Crystal record: Cr2CoGe (P4/mmm)

Cr2CoGe was built from Fe2CoGe (P4/mmm) by replacing Fe by Cr.

We optimised the atoms and lattice with plane-wave PBEsol in VASP, keeping the symmetry. For comparison we relaxed it with the hybrid HSE06 (our DFT code), the machine-learned potential MACE-MPA-0 and r2SCAN (our DFT code).

Computing times, on virtual CPUs of a shared AMD EPYC server
Method | k-points | One run
PBEsol (VASP) | 11×11×11 | not given
r2SCAN (our DFT code) | 11×11×11 | 18 s on 1 CPU
HSE06 (our DFT code) | 9×9×9 | 24 s on 4 CPUs
HSE03 (our DFT code) | 9×9×9 | 24 s on 4 CPUs
RPA@PBEsol (VASP) | n/a | not given
MACE-MPA-0 | n/a | under 1 s on 1 CPU
PBEsol+DMFT (w2dynamics) | 20×20×16 | not given
One run is the wall time to compute the 4-atom cell from scratch, at fixed geometry with those k-points, plus any analysis of its bands, orbitals and charges, which differs between methods. The RPA's time for a cell covers about twenty starts of its program, on the primitive cell and several k-meshes, which count as one run. DMFT's k-points and times are for primitive cells, which can have fewer atoms, and one run covers its bands and all the iterations of its loop.

The properties listed below are for a state with no moment on Co or Cr. Bulk Cr2CoGe was computed without spin, since parallel spins gain little or nothing in it. At its relaxed geometry under PBEsol, an antiparallel start keeps its moments and ends about 15 meV per magnetic atom lower, which may be the k-mesh's error, so whether it is magnetic is left open. The Fermi velocity is from interpolated bands, which at times puts it 10 to 20% too low. HSE06 tends to make a metal's bands too wide and its moments too large, so a GGA is often nearer to measurement. The density of states is a broadened average over interpolated bands, and can be 20% or more from the value at the Fermi level itself.

The crystal is tetragonal (P4/mmm). Its primitive cell in fractional coordinates:
a, b, c = 3.38, 3.38, 3.985 Å; α, β, γ = 90°, 90°, 90°
Cr 0 0.5 0.5
Cr 0.5 0 0.5
Co 0 0 0
Ge 0.5 0.5 0

Property | PBEsol | HSE06 | MACE-MPA-0 | r2SCAN
Formation energy (eV/atom) | −0.026 | 0.700 | 0.013 | 0.227
Volume per atom (Å³) | 11.38 | 11.39 | 11.97 | 11.52
Density of states at E_F (states/eV per atom) | 0.94 | 0.50 | n/a | 0.88
Highest phonon at Γ (cm⁻¹) | 305 | 335 | 211 | 314
Mean Fermi velocity (10⁵ m/s) | 2.2 | 3.8 | n/a | 2.3

It has no band gap in PBEsol, and the states at the Fermi level are mainly Cr d and Co d. It has none in HSE06 or HSE03 either. Dynamical mean-field theory (PBEsol+DMFT in w2dynamics; U = 7.3 eV and J = 0.88 eV on Co d; U = 4.5 eV and J = 0.7 eV on Cr d) describes the paramagnet at 600 K. Such results depend on U and J. The paramagnet is a Fermi liquid. It has a mass enhancement of 1.4 and no large unscreened d moment.

At 0 K, PBEsol finds it unstable against strain, though optPBE-vdW in the program VASP finds no imaginary vibration at the zone centre. The RPA's numerical error is about 5 meV per atom in a crystal with a clear gap and 15 in one without (40 in a magnetic metal), or at times three times that, so it doesn't resolve smaller differences. Its formation energies count from magnetic elements whose own energies can be 0.1 to 0.2 eV per atom off. In RPA@PBEsol (VASP), at the PBEsol geometry and so with some strain energy, this crystal's formation energy from the elements is 0.032 eV/atom.